Relaxed structures: Hg2SeTe

Films of Hg2SeTe with (11-20) faces were cut to different thicknesses. Each has the bulk's composition, and bare surfaces. The in-plane lattice was held at the bulk's, and all atoms relaxed.

The (11-20) surface of Hg2SeTe (P3m1), 4.6 Å film, relaxed in PBE (VASP):
8
Lattice="7.488 0 0 0 7.9177 0 0 0 15.2863" pbc="T T F"
Te 1.07 4.12 6.151
Se 4.834 6.454 6.449
Hg 3.623 4.196 7.285
Hg 7.308 6.344 7.389
Hg 7.308 2.385 7.897
Hg 3.623 0.237 8.001
Se 4.834 2.495 8.837
Te 1.07 0.161 9.135

The (11-20) surface of Hg2SeTe (P3m1), 6.9 Å film, relaxed in PBE (VASP):
12
Lattice="7.488 0 0 0 7.9177 0 0 0 17.5727" pbc="T T F"
Te 0.993 3.767 6.256
Se 4.744 6.706 6.453
Hg 3.595 4.399 7.026
Hg 7.27 6.164 6.963
Te 1.036 0.037 8.786
Se 4.762 2.669 8.786
Hg 0.047 2.823 8.786
Hg 3.968 7.822 8.786
Hg 3.595 4.399 10.546
Hg 7.27 6.164 10.61
Se 4.744 6.706 11.12
Te 0.993 3.767 11.317

The (11-20) surface of Hg2SeTe (P3m1), 9.1 Å film, relaxed in PBE (VASP):
16
Lattice="7.488 0 0 0 7.9177 0 0 0 19.859" pbc="T T F"
Te 1.015 3.883 6.138
Se 4.742 6.613 6.494
Hg 7.271 6.187 7.109
Hg 3.572 4.327 7.167
Hg 7.458 2.685 8.466
Hg 3.872 0.023 8.632
Te 0.993 0.03 8.927
Se 4.748 2.646 8.871
Te 0.993 3.989 10.932
Se 4.748 6.604 10.988
Hg 3.872 3.982 11.227
Hg 7.458 6.643 11.393
Hg 3.572 0.368 12.692
Hg 7.271 2.228 12.75
Se 4.742 2.654 13.365
Te 1.015 7.842 13.721
